Relaxed structures: WTiSe2Te2

Biaxial strain was applied to WTiSe2Te2 in the (0001) plane. Positive strain is tensile. Indices refer to the conventional cell of the ordered crystal (P-6m2). The atoms and the rest of the lattice relaxed, so that the only stress is the imposed one.

WTiSe2Te2 (P-6m2), relaxed in rev-vdW-DF2 (Quantum ESPRESSO):
{"group": "P-6m2", "cell": {"a": 3.521, "c": 13.206}, "sites": [["Se", "2h", "1/3", "2/3", 0.379], ["Te", "2i", "2/3", "1/3", 0.1391], ["Ti", "1f", "2/3", "1/3", 0.5], ["W", "1c", "1/3", "2/3", 0]]}

WTiSe2Te2 (P-6m2), +0.5% biaxial strain in the (0001) plane, relaxed in rev-vdW-DF2 (Quantum ESPRESSO):
{"group": "P-6m2", "cell": {"a": 3.538, "c": 13.155}, "sites": [["Se", "2h", "1/3", "2/3", 0.3789], ["Te", "2i", "2/3", "1/3", 0.139], ["Ti", "1f", "2/3", "1/3", 0.5], ["W", "1c", "1/3", "2/3", 0]]}

WTiSe2Te2 (P-6m2), +1% biaxial strain in the (0001) plane, relaxed in rev-vdW-DF2 (Quantum ESPRESSO):
{"group": "P-6m2", "cell": {"a": 3.556, "c": 13.121}, "sites": [["Se", "2h", "1/3", "2/3", 0.379], ["Te", "2i", "2/3", "1/3", 0.1388], ["Ti", "1f", "2/3", "1/3", 0.5], ["W", "1c", "1/3", "2/3", 0]]}

WTiSe2Te2 (P-6m2), +1.5% biaxial strain in the (0001) plane, relaxed in rev-vdW-DF2 (Quantum ESPRESSO):
{"group": "P-6m2", "cell": {"a": 3.574, "c": 13.08}, "sites": [["Se", "2h", "1/3", "2/3", 0.379], ["Te", "2i", "2/3", "1/3", 0.1386], ["Ti", "1f", "2/3", "1/3", 0.5], ["W", "1c", "1/3", "2/3", 0]]}

WTiSe2Te2 (P-6m2), +1.5% biaxial strain in the (0001) plane, other dimensions held, relaxed in rev-vdW-DF2 (Quantum ESPRESSO):
{"group": "P-6m2", "cell": {"a": 3.574, "c": 13.204}, "sites": [["Se", "2h", "1/3", "2/3", 0.3799], ["Te", "2i", "2/3", "1/3", 0.1375], ["Ti", "1f", "2/3", "1/3", 0.5], ["W", "1c", "1/3", "2/3", 0]]}
